Relaxed structures: Na2Be2O3

In Na2Be2O3, one Na atom in 8 was replaced by Ag or Hg. All runs used one cell of 28 atoms, in which the atoms and the lattice relaxed.

Na2Be2O3 (P21/c), relaxed in r2SCAN:
{"group": "P2_1/c", "cell": {"a": 4.892, "b": 5.213, "c": 5.321, "beta": 113.14}, "sites": [["Be", "4e", 0.3313, 0.1018, 0.0709], ["Na", "4e", 0.1885, 0.6243, 0.928], ["O", "2a", 0, 0, 0], ["O", "4e", 0.4116, 0.1479, 0.7928]]}

Ag substituting for Na in Na2Be2O3 (P21/c), 1 in 8, relaxed in r2SCAN:
28
Lattice="2.8271 -0.0034 4.9101 -4.9186 5.2265 -0.0028 -4.928 -5.2355 0.0099" pbc="T T T"
O -4.948 -0.076 0.021
O -0.002 0.001 0.016
Na -6.063 -1.992 0.337
Be -8.371 -0.537 0.349
Be -3.444 -0.558 0.352
Na -6.058 3.28 0.369
O -7.375 0.776 1.006
O -2.437 0.756 1.039
O -3.487 -1.847 1.451
O -3.474 3.421 1.478
Be -2.513 -3.155 2.108
Na 0.049 0.643 2.121
Na -4.896 0.653 2.087
Be -2.53 2.072 2.111
O -5.953 -2.612 2.416
O -5.955 2.612 2.459
Be -4.469 -2.085 2.805
Na -2.113 -0.655 2.82
Na -7.019 -0.649 2.829
Be -4.486 3.142 2.813
O -3.467 -3.409 3.462
O -3.518 1.819 3.451
O -4.56 -0.764 3.882
O 0.363 -0.783 3.907
Ag -1.091 2.005 4.548
Na -1.041 -3.269 4.568
Be -3.592 0.515 4.561
Be 1.349 0.527 4.562

Ag substituting for Na in Na2Be2O3 (P21/c), 1 in 8, relaxed in PBEsol:
28
Lattice="2.8252 -0.0026 4.9071 -4.9353 5.2292 0.0096 -4.9436 -5.2369 0.0199" pbc="T T T"
O -4.959 -0.06 0.03
O 0.001 0.006 0.012
Na -6.069 -1.987 0.361
Be -3.45 -0.551 0.361
Be -8.399 -0.543 0.362
Na -6.055 3.278 0.38
O -7.397 0.775 1.025
O -2.44 0.754 1.046
O -3.515 -1.848 1.461
O -3.499 3.413 1.48
Be -2.53 -3.15 2.109
Na 0.04 0.645 2.118
Na -4.93 0.657 2.098
Be -2.553 2.072 2.119
O -5.987 -2.612 2.446
O -1.053 -2.608 2.466
Be -4.491 -2.088 2.834
Na -7.061 -0.654 2.85
Na -2.133 -0.655 2.831
Be -4.512 3.141 2.827
O -3.484 -3.406 3.471
O -3.547 1.822 3.457
O -4.58 -0.76 3.899
O 0.358 -0.784 3.911
Ag -1.078 1.989 4.542
Na -1.048 -3.272 4.569
Be -3.614 0.524 4.572
Be 1.342 0.53 4.558

Hg substituting for Na in Na2Be2O3 (P21/c), 1 in 8, spin-polarized, relaxed in r2SCAN:
28
Lattice="2.8587 0.0046 4.9692 -4.9422 5.2395 -0.0122 -4.9767 -5.2721 -0.0023" pbc="T T T"
O -5.016 -0.177 0.02
O -0.002 0.002 0.028
Na -6.181 -2.046 0.275
Be -3.488 -0.606 0.349
Be -8.434 -0.538 0.351
Na -6.17 3.309 0.4
O -7.421 0.782 0.977
O -2.434 0.753 1.05
O -3.478 -1.857 1.474
O -3.448 3.512 1.581
Be -2.517 -3.18 2.131
Na -4.912 0.657 2.077
Be -2.531 2.095 2.124
Na 0.093 0.62 2.15
O -5.954 -2.643 2.333
O -5.98 2.611 2.488
Be -4.485 -2.101 2.781
Na -2.119 -0.654 2.848
Na -6.988 -0.65 2.86
Be -4.5 3.153 2.856
O -3.486 -3.454 3.471
O -3.543 1.798 3.452
O -4.6 -0.769 3.9
O 0.351 -0.788 3.979
Na -1.069 -3.273 4.628
Be -3.627 0.49 4.591
Be 1.379 0.521 4.622
Hg -1.141 2.037 4.603

Hg substituting for Na in Na2Be2O3 (P21/c), 1 in 8, spin-polarized, relaxed in PBEsol:
28
Lattice="2.8525 -0.0004 4.967 -4.96 5.244 -0.001 -4.9859 -5.2683 0.0145" pbc="T T T"
O -5.024 -0.155 0.04
O -0.002 0.004 0.019
Na -6.184 -2.036 0.296
Be -3.486 -0.588 0.371
Be -8.458 -0.537 0.366
Na -6.17 3.314 0.417
O -7.444 0.785 0.998
O -2.441 0.744 1.059
O -3.496 -1.855 1.49
O -3.48 3.502 1.582
Be -2.533 -3.176 2.136
Na 0.077 0.62 2.143
Na -4.942 0.659 2.098
Be -2.55 2.092 2.132
O -5.984 -2.634 2.357
O -6.009 2.614 2.509
Be -4.505 -2.103 2.81
Na -7.03 -0.651 2.881
Na -2.131 -0.658 2.87
Be -4.527 3.154 2.872
O -3.506 -3.451 3.483
O -3.559 1.803 3.468
O -4.622 -0.768 3.922
O 0.345 -0.79 3.983
Na -1.078 -3.275 4.637
Be -3.646 0.499 4.61
Be 1.365 0.517 4.612
Hg -1.138 2.026 4.602
